Crystal record: Zr6FeHg5 (Immm)

This crystal was derived from Zr6FeZn5 (Immm) by replacing Zn by Cd, then replacing Cd by Hg.

Structure relaxed by PBEsol in a DFT program. Also run on that structure: the hybrid HSE06. Relaxed separately: the machine-learned potential PET-OMat-S and r2SCAN.

Computing times, on virtual CPUs of a shared AMD EPYC server
Method | k-points | One run
PBEsol | 7×7×7 | 1.7 min on 1 CPU
r2SCAN | 7×7×7 | 45 s on 2 CPUs
HSE06 | 7×7×7 | 2.1 min on 16 CPUs
PET-OMat-S | n/a | under 1 s on 1 CPU
One run is the wall time to compute the 12-atom cell from scratch, at fixed geometry with those k-points, plus any analysis of its bands, orbitals and charges, which differs between methods.

A machine-learned potential finds that this structure, once disturbed, distorts and gains at least 8 meV per atom. The properties listed below are for a state with no moment on Fe. HSE06 tends to make a metal's bands too wide and its moments too large, so a GGA is often nearer to measurement. The density of states is a broadened average over interpolated bands, and can be 20% or more from the value at the Fermi level itself.

The crystal is orthorhombic (Immm). Its primitive cell in POSCAR format:
Zr6FeHg5
1.0
-4.8295 0 0
0 7.0113 0
2.4148 -3.5056 -7.0824
Fe Hg Zr
1 5 6
Direct
0.5 0 0
0.5 0.5 0
0.8088 0.8088 0.6175
0.1912 0.1912 0.3825
0.1638 0.6638 0.3277
0.8362 0.3362 0.6723
0 0.2224 0
0 0.7776 0
0.6485 0.926 0.2971
0.3515 0.074 0.7029
0.6485 0.3711 0.2971
0.3515 0.6289 0.7029

Formation energy (eV/atom): PBEsol gives −0.242, PET-OMat-S gives −0.126, r2SCAN gives −0.137
Volume per atom (Å³): PBEsol gives 19.98, PET-OMat-S gives 21.06, r2SCAN gives 20.58
Density of states within 0.4 eV of E_F (states/eV per atom): PBEsol gives 0.81, HSE06 gives 0.45, r2SCAN gives 0.72

It has no band gap in PBEsol, and the states at the Fermi level are mainly Zr d. It has none in HSE06 either.

At 0 K, PBEsol finds it unstable against strain.